Computed properties of SrCaPd2O6 (Amm2)

This crystal was derived from CaPdO3 (Cmcm) by replacing 50% of the Ca by Sr in an ordered pattern.

How was it computed?
The geometry is from r2SCAN (our DFT code, 500 eV cutoff) under symmetry constraints. Single-point runs followed with the hybrid HSE06 (our DFT code). Values from PBEsol (our DFT code) follow a separate relaxation.

Computing times, on virtual CPUs of a shared AMD EPYC server
Method | k-points | One run
r2SCAN (our DFT code) | 8×8×3 | 59 s on 1 CPU
PBEsol (our DFT code) | 8×8×3 | 35 s on 1 CPU
r2SCAN (our DFT code, second run) | 8×8×3 | 31 s on 1 CPU
TASK (VASP) | 8×8×3 | not given
HSE06 (our DFT code) | 5×5×2 | 58 s on 1 CPU
CAM-B3LYP (our DFT code) | 5×5×2 | 93 s on 1 CPU
One run is the wall time to compute the 10-atom cell from scratch, at fixed geometry with those k-points, plus any analysis of its bands, orbitals and charges, which differs between methods.

Where are the atoms?
Orthorhombic, Amm2 (No. 38), with a = 7.495 Å, b = 3.133 Å, c = 9.999 Å
O 2b (1/2, 0, 0.932), 2a (0, 0, 0.077), 4c (0.198, 0, 0.373), 4c (0.287, 0, 0.626)
Sr 2b (1/2, 0, 0.249)
Ca 2a (0, 0, 0.747)
Pd 4c (0.245, 0, 0.000)

What does the calculation predict?
Band gap (eV): r2SCAN gives 0.96, HSE06 gives 2.27, PBEsol gives 0.61
Formation energy (eV/atom): r2SCAN gives −1.640, PBEsol gives −1.546
Volume per atom (Å³): r2SCAN gives 11.74, PBEsol gives 11.56
Bulk modulus (GPa): PBEsol gives 152
Harmonic-mean electron mass (m_e): PBEsol gives 1.087
Harmonic-mean hole mass (m_e): r2SCAN gives 2.23

In r2SCAN the gap is indirect; the valence edge is mainly O p and Pd d; the conduction edge is mainly Pd d and O p. CAM-B3LYP typically makes a semiconductor's gap 2.5 eV too wide. The hybrid CAM-B3LYP in our DFT code disagrees on the band gap, giving 5.39 eV.

What is known of its stability?
At 0 K, r2SCAN finds no imaginary vibration at the zone centre. Its r2SCAN energy of mixing from CaPdO3 and SrPdO3 in the Cmcm structure is +7 meV/atom.